Relaxed structures: Pd2NiAl3

In Pd2NiAl3, every Ni atom was replaced by Cu, Pt or Au. Each began in the structure of Pd2NiAl3, and the atoms and the lattice relaxed within its symmetry.

Pd2NiAl3 (P4/mmm), relaxed in r2SCAN (our DFT code):
{"group": "P4/mmm", "cell": {"a": 2.971, "c": 9.11}, "sites": [["Al", "1d", 0.5, 0.5, 0.5], ["Al", "2h", 0.5, 0.5, 0.1507], ["Ni", "1a", 0, 0, 0], ["Pd", "2g", 0, 0, 0.3259]]}

Pd2NiAl3 (P4/mmm), relaxed in PBEsol (our DFT code):
{"group": "P4/mmm", "cell": {"a": 2.965, "c": 9.085}, "sites": [["Al", "1d", 0.5, 0.5, 0.5], ["Al", "2h", 0.5, 0.5, 0.1512], ["Ni", "1a", 0, 0, 0], ["Pd", "2g", 0, 0, 0.3261]]}

Pd2NiAl3 (P4/mmm), relaxed in SOGGA (VASP):
{"group": "P4/mmm", "cell": {"a": 2.961, "c": 9.06}, "sites": [["Al", "1d", 0.5, 0.5, 0.5], ["Al", "2h", 0.5, 0.5, 0.1515], ["Ni", "1a", 0, 0, 0], ["Pd", "2g", 0, 0, 0.3263]]}

Pd2NiAl3 (P4/mmm), relaxed in optB88-vdW (VASP):
{"group": "P4/mmm", "cell": {"a": 2.994, "c": 9.177}, "sites": [["Al", "1d", 0.5, 0.5, 0.5], ["Al", "2h", 0.5, 0.5, 0.1507], ["Ni", "1a", 0, 0, 0], ["Pd", "2g", 0, 0, 0.3261]]}

Pd2NiAl3 (P4/mmm), relaxed in r2SCAN+rVV10 (our DFT code):
{"group": "P4/mmm", "cell": {"a": 2.963, "c": 9.089}, "sites": [["Al", "1d", 0.5, 0.5, 0.5], ["Al", "2h", 0.5, 0.5, 0.1508], ["Ni", "1a", 0, 0, 0], ["Pd", "2g", 0, 0, 0.326]]}

Pd2NiAl3 (P4/mmm), relaxed in HSE12s (our DFT code):
{"group": "P4/mmm", "cell": {"a": 2.978, "c": 9.036}, "sites": [["Al", "1d", 0.5, 0.5, 0.5], ["Al", "2h", 0.5, 0.5, 0.1504], ["Ni", "1a", 0, 0, 0], ["Pd", "2g", 0, 0, 0.328]]}

Pd2NiAl3 (P4/mmm), relaxed in HSE06 (our DFT code):
{"group": "P4/mmm", "cell": {"a": 2.985, "c": 9.038}, "sites": [["Al", "1d", 0.5, 0.5, 0.5], ["Al", "2h", 0.5, 0.5, 0.1507], ["Ni", "1a", 0, 0, 0], ["Pd", "2g", 0, 0, 0.3276]]}

Pd2NiAl3 (P4/mmm), relaxed in vdW-DF-C09 (SIESTA):
{"group": "P4/mmm", "cell": {"a": 2.972, "c": 9.149}, "sites": [["Al", "1d", 0.5, 0.5, 0.5], ["Al", "2h", 0.5, 0.5, 0.1509], ["Ni", "1a", 0, 0, 0], ["Pd", "2g", 0, 0, 0.3258]]}

Pd2CuAl3 (P4/mmm), relaxed in PBEsol (our DFT code):
{"group": "P4/mmm", "cell": {"a": 3.043, "c": 8.87}, "sites": [["Al", "1d", 0.5, 0.5, 0.5], ["Al", "2h", 0.5, 0.5, 0.1614], ["Cu", "1a", 0, 0, 0], ["Pd", "2g", 0, 0, 0.3287]]}

Pd2CuAl3 (P4/mmm), relaxed in SOGGA (VASP):
{"group": "P4/mmm", "cell": {"a": 3.037, "c": 8.855}, "sites": [["Al", "1d", 0.5, 0.5, 0.5], ["Al", "2h", 0.5, 0.5, 0.1615], ["Cu", "1a", 0, 0, 0], ["Pd", "2g", 0, 0, 0.329]]}

Pd2CuAl3 (P4/mmm), relaxed in optB88-vdW (VASP):
{"group": "P4/mmm", "cell": {"a": 3.083, "c": 8.922}, "sites": [["Al", "1d", 0.5, 0.5, 0.5], ["Al", "2h", 0.5, 0.5, 0.1617], ["Cu", "1a", 0, 0, 0], ["Pd", "2g", 0, 0, 0.3285]]}

Pd2CuAl3 (P4/mmm), relaxed in r2SCAN+rVV10 (our DFT code):
{"group": "P4/mmm", "cell": {"a": 3.039, "c": 8.891}, "sites": [["Al", "1d", 0.5, 0.5, 0.5], ["Al", "2h", 0.5, 0.5, 0.1609], ["Cu", "1a", 0, 0, 0], ["Pd", "2g", 0, 0, 0.3286]]}

Pd2CuAl3 (P4/mmm), relaxed in HSE12s (our DFT code):
{"group": "P4/mmm", "cell": {"a": 3.074, "c": 8.817}, "sites": [["Al", "1d", 0.5, 0.5, 0.5], ["Al", "2h", 0.5, 0.5, 0.1642], ["Cu", "1a", 0, 0, 0], ["Pd", "2g", 0, 0, 0.3296]]}

Pd2CuAl3 (P4/mmm), relaxed in HSE06 (our DFT code):
{"group": "P4/mmm", "cell": {"a": 3.078, "c": 8.802}, "sites": [["Al", "1d", 0.5, 0.5, 0.5], ["Al", "2h", 0.5, 0.5, 0.1633], ["Cu", "1a", 0, 0, 0], ["Pd", "2g", 0, 0, 0.3298]]}

Pd2PtAl3 (P4/mmm), relaxed in PBEsol (our DFT code):
{"group": "P4/mmm", "cell": {"a": 3.058, "c": 9.092}, "sites": [["Al", "1d", 0.5, 0.5, 0.5], ["Al", "2h", 0.5, 0.5, 0.1675], ["Pd", "2g", 0, 0, 0.333], ["Pt", "1a", 0, 0, 0]]}

Pd2PtAl3 (P4/mmm), relaxed in SOGGA (VASP):
{"group": "P4/mmm", "cell": {"a": 3.05, "c": 9.068}, "sites": [["Al", "1d", 0.5, 0.5, 0.5], ["Al", "2h", 0.5, 0.5, 0.1675], ["Pd", "2g", 0, 0, 0.3328], ["Pt", "1a", 0, 0, 0]]}

Pd2PtAl3 (P4/mmm), relaxed in optB88-vdW (VASP):
{"group": "P4/mmm", "cell": {"a": 3.09, "c": 9.178}, "sites": [["Al", "1d", 0.5, 0.5, 0.5], ["Al", "2h", 0.5, 0.5, 0.1671], ["Pd", "2g", 0, 0, 0.3335], ["Pt", "1a", 0, 0, 0]]}

Pd2PtAl3 (P4/mmm), relaxed in r2SCAN+rVV10 (our DFT code):
{"group": "P4/mmm", "cell": {"a": 3.059, "c": 9.084}, "sites": [["Al", "1d", 0.5, 0.5, 0.5], ["Al", "2h", 0.5, 0.5, 0.1671], ["Pd", "2g", 0, 0, 0.3328], ["Pt", "1a", 0, 0, 0]]}

Pd2PtAl3 (P4/mmm), relaxed in HSE12s (our DFT code):
{"group": "P4/mmm", "cell": {"a": 3.072, "c": 9.04}, "sites": [["Al", "1d", 0.5, 0.5, 0.5], ["Al", "2h", 0.5, 0.5, 0.1666], ["Pd", "2g", 0, 0, 0.3319], ["Pt", "1a", 0, 0, 0]]}

Pd2PtAl3 (P4/mmm), relaxed in HSE06 (our DFT code):
{"group": "P4/mmm", "cell": {"a": 3.076, "c": 9.053}, "sites": [["Al", "1d", 0.5, 0.5, 0.5], ["Al", "2h", 0.5, 0.5, 0.1668], ["Pd", "2g", 0, 0, 0.3319], ["Pt", "1a", 0, 0, 0]]}

Pd2AuAl3 (P4/mmm), relaxed in PBEsol (our DFT code):
{"group": "P4/mmm", "cell": {"a": 3.082, "c": 9.259}, "sites": [["Al", "1d", 0.5, 0.5, 0.5], ["Al", "2h", 0.5, 0.5, 0.1789], ["Au", "1a", 0, 0, 0], ["Pd", "2g", 0, 0, 0.3371]]}

Pd2AuAl3 (P4/mmm), relaxed in SOGGA (VASP):
{"group": "P4/mmm", "cell": {"a": 3.075, "c": 9.223}, "sites": [["Al", "1d", 0.5, 0.5, 0.5], ["Al", "2h", 0.5, 0.5, 0.1783], ["Au", "1a", 0, 0, 0], ["Pd", "2g", 0, 0, 0.3369]]}

Pd2AuAl3 (P4/mmm), relaxed in optB88-vdW (VASP):
{"group": "P4/mmm", "cell": {"a": 3.115, "c": 9.369}, "sites": [["Al", "1d", 0.5, 0.5, 0.5], ["Al", "2h", 0.5, 0.5, 0.1795], ["Au", "1a", 0, 0, 0], ["Pd", "2g", 0, 0, 0.3374]]}

Pd2AuAl3 (P4/mmm), relaxed in r2SCAN+rVV10 (our DFT code):
{"group": "P4/mmm", "cell": {"a": 3.086, "c": 9.232}, "sites": [["Al", "1d", 0.5, 0.5, 0.5], ["Al", "2h", 0.5, 0.5, 0.1785], ["Au", "1a", 0, 0, 0], ["Pd", "2g", 0, 0, 0.3366]]}

Pd2AuAl3 (P4/mmm), relaxed in HSE12s (our DFT code):
{"group": "P4/mmm", "cell": {"a": 3.092, "c": 9.273}, "sites": [["Al", "1d", 0.5, 0.5, 0.5], ["Al", "2h", 0.5, 0.5, 0.1808], ["Au", "1a", 0, 0, 0], ["Pd", "2g", 0, 0, 0.3364]]}

Pd2AuAl3 (P4/mmm), relaxed in HSE06 (our DFT code):
{"group": "P4/mmm", "cell": {"a": 3.096, "c": 9.275}, "sites": [["Al", "1d", 0.5, 0.5, 0.5], ["Al", "2h", 0.5, 0.5, 0.1802], ["Au", "1a", 0, 0, 0], ["Pd", "2g", 0, 0, 0.3364]]}

Pd2AuAl3 (P4/mmm), relaxed in vdW-DF-C09 (SIESTA):
{"group": "P4/mmm", "cell": {"a": 3.102, "c": 9.265}, "sites": [["Al", "1d", 0.5, 0.5, 0.5], ["Al", "2h", 0.5, 0.5, 0.1778], ["Au", "1a", 0, 0, 0], ["Pd", "2g", 0, 0, 0.3368]]}

Pd2AuAl3 (P4/mmm), held on the lattice of Pd2NiAl3, relaxed in r2SCAN (our DFT code):
{"group": "P4/mmm", "cell": {"a": 2.971, "c": 9.11}, "sites": [["Al", "1d", 0.5, 0.5, 0.5], ["Al", "2h", 0.5, 0.5, 0.178], ["Au", "1a", 0, 0, 0], ["Pd", "2g", 0, 0, 0.3369]]}

Pd2AuAl3 (P4/mmm), held on the lattice of Pd2NiAl3, relaxed in PBEsol (our DFT code):
{"group": "P4/mmm", "cell": {"a": 2.965, "c": 9.086}, "sites": [["Al", "1d", 0.5, 0.5, 0.5], ["Al", "2h", 0.5, 0.5, 0.1781], ["Au", "1a", 0, 0, 0], ["Pd", "2g", 0, 0, 0.3371]]}

Pd2AuAl3 (P4/mmm), held on the lattice of Pd2NiAl3, relaxed in SOGGA (VASP):
{"group": "P4/mmm", "cell": {"a": 2.961, "c": 9.059}, "sites": [["Al", "1d", 0.5, 0.5, 0.5], ["Al", "2h", 0.5, 0.5, 0.1776], ["Au", "1a", 0, 0, 0], ["Pd", "2g", 0, 0, 0.337]]}

Pd2AuAl3 (P4/mmm), held on the lattice of Pd2NiAl3, relaxed in optB88-vdW (VASP):
{"group": "P4/mmm", "cell": {"a": 2.994, "c": 9.177}, "sites": [["Al", "1d", 0.5, 0.5, 0.5], ["Al", "2h", 0.5, 0.5, 0.1785], ["Au", "1a", 0, 0, 0], ["Pd", "2g", 0, 0, 0.3373]]}

Pd2AuAl3 (P4/mmm), held on the lattice of Pd2NiAl3, relaxed in r2SCAN+rVV10 (our DFT code):
{"group": "P4/mmm", "cell": {"a": 2.963, "c": 9.089}, "sites": [["Al", "1d", 0.5, 0.5, 0.5], ["Al", "2h", 0.5, 0.5, 0.1779], ["Au", "1a", 0, 0, 0], ["Pd", "2g", 0, 0, 0.3368]]}

Pd2AuAl3 (P4/mmm), held on the lattice of Pd2NiAl3, relaxed in HSE12s (our DFT code):
{"group": "P4/mmm", "cell": {"a": 2.978, "c": 9.039}, "sites": [["Al", "1d", 0.5, 0.5, 0.5], ["Al", "2h", 0.5, 0.5, 0.1795], ["Au", "1a", 0, 0, 0], ["Pd", "2g", 0, 0, 0.3364]]}

Pd2AuAl3 (P4/mmm), held on the lattice of Pd2NiAl3, relaxed in HSE06 (our DFT code):
{"group": "P4/mmm", "cell": {"a": 2.985, "c": 9.039}, "sites": [["Al", "1d", 0.5, 0.5, 0.5], ["Al", "2h", 0.5, 0.5, 0.1791], ["Au", "1a", 0, 0, 0], ["Pd", "2g", 0, 0, 0.3365]]}
